Nb2RuCu3 (P63/mmc)

Nb2RuCu3 was derived from Nb2RhAl3 (P63/mmc) by replacing Rh by Ru, then replacing Al by Cu.

We optimised the atoms and lattice with plane-wave PBEsol, keeping the symmetry. For comparison we relaxed it with the hybrid HSE06 and the machine-learned potential PET-OMat-S.

Computing times, on virtual CPUs of a shared AMD EPYC server
Method | k-points | One run
PBEsol | 7×7×4 | 31 s on 1 CPU
r2SCAN | 7×7×4 | 31 s on 1 CPU
HSE06 | 7×7×4 | 64 s on 8 CPUs
PET-OMat-S | n/a | under 1 s on 1 CPU
One run is the wall time to compute the 12-atom cell from scratch, at fixed geometry with those k-points, plus any analysis of its bands, orbitals and charges, which differs between methods.

HSE06 tends to make a metal's bands too wide and its moments too large, so a GGA is often nearer to measurement. The density of states is a broadened average over interpolated bands, and can be 20% or more from the value at the Fermi level itself.

The crystal is hexagonal (P63/mmc). Its primitive cell in POSCAR format:
Nb2RuCu3
1.0
4.7698 0 0
-2.3849 4.1308 0
0 0 8.385
Cu Nb Ru
6 4 2
Direct
0.8309 0.6619 0.25
0.1691 0.3381 0.75
0.1691 0.8309 0.75
0.8309 0.1691 0.25
0.3381 0.1691 0.25
0.6619 0.8309 0.75
0.3333 0.6667 0.0514
0.6667 0.3333 0.9486
0.6667 0.3333 0.5514
0.3333 0.6667 0.4486
0 0 0
0 0 0.5

Formation energy (eV/atom): PBEsol gives 0.030, HSE06 gives 0.089, PET-OMat-S gives 0.035
Volume per atom (Å³): PBEsol gives 13.77, HSE06 gives 14.07, PET-OMat-S gives 14.25
Bulk modulus (GPa): PBEsol gives 208, HSE06 gives 193, PET-OMat-S gives 183
Density of states within 0.4 eV of E_F (states/eV per atom): PBEsol gives 0.93, HSE06 gives 0.64
Shear modulus (GPa): PBEsol gives 65, HSE06 gives 46, PET-OMat-S gives 59
Debye temperature from elasticity (K): PBEsol gives 364, HSE06 gives 310, PET-OMat-S gives 348
Highest phonon at Γ (cm⁻¹): PBEsol gives 355, HSE06 gives 349, PET-OMat-S gives 348

It has no band gap in PBEsol. It has none in HSE06 either.

At 0 K, PBEsol finds no imaginary vibration at the zone centre. In PBEsol it is unstable against its elements.